Computed properties of RuIrGe (P4/nmm)

This crystal was built from RuPdGe (P4/nmm; itself made from PdNiGe by substitution) by replacing Pd by Ir.

Structure relaxed by PBE in the program VASP. Relaxed separately: the machine-learned potential PET-OMat-S.

Computing times, on virtual CPUs of a shared server
Method | k-points | One run
PBE (VASP) | 10×10×6 | 2.8 min on 1 CPU
LAK (VASP) | 10×10×6 | 3 min on 2 CPUs
PET-OMat-S | n/a | under 1 s on 1 CPU
One run is the wall time to compute the 6-atom cell from scratch, at fixed geometry with those k-points, plus any analysis of its bands, orbitals and charges, which differs between methods.

A machine-learned potential finds that this structure, once disturbed, distorts and gains at least 104 meV per atom. The density of states is a broadened average over interpolated bands, and can be 20% or more from the value at the Fermi level itself.

The crystal is tetragonal (P4/nmm). Its primitive cell in POSCAR format:
RuIrGe
1.0
3.8632 0 0
0 3.8632 0
0 0 6.1203
Ge Ru Ir
2 2 2
Direct
0.5 0 0.2812
0 0.5 0.7188
0.5 0.5 0
0 0 0
0.5 0 0.6803
0 0.5 0.3197

Property | PBE | PET-OMat-S
Formation energy (eV/atom) | 0.103 | 0.091
Volume per atom (Å³) | 15.22 | 15.17
Density of states at E_F (states/eV per atom) | 1.45 | n/a

It has no band gap in PBE, and the states at the Fermi level are mainly Ru d and Ir d.

At 0 K, PET-OMat-S finds it unstable against strain. In PBE it is unstable against its elements.